Relaxed structures: TiCo

In TiCo, a fraction x of the Ti atoms was replaced by Mn. Every composition used one cell of 8 atoms with 4 of these sites, and the atoms and the lattice relaxed.

Ti3MnCo4 (Im-3m), spin-polarized, relaxed in PBEsol (Quantum ESPRESSO):
{"group": "Im-3m", "cell": {"a": 5.808}, "sites": [["Co", "8c", 0.25, 0.25, 0.25], ["Mn", "2a", 0, 0, 0], ["Ti", "6b", 0, 0, 0.5]]}

TiMnCo2 (P4/mmm), spin-polarized, relaxed in r2SCAN (VASP) (doubtful):
{"group": "P4/mmm", "cell": {"a": 4.071, "c": 3.017}, "sites": [["Co", "2e", 0, 0.5, 0.5], ["Mn", "1a", 0, 0, 0], ["Ti", "1c", 0.5, 0.5, 0]]}

TiMn3Co4 (Im-3m), spin-polarized, relaxed in PBEsol (Quantum ESPRESSO):
{"group": "Im-3m", "cell": {"a": 5.686}, "sites": [["Co", "8c", 0.25, 0.25, 0.25], ["Mn", "6b", 0, 0, 0.5], ["Ti", "2a", 0, 0, 0]]}
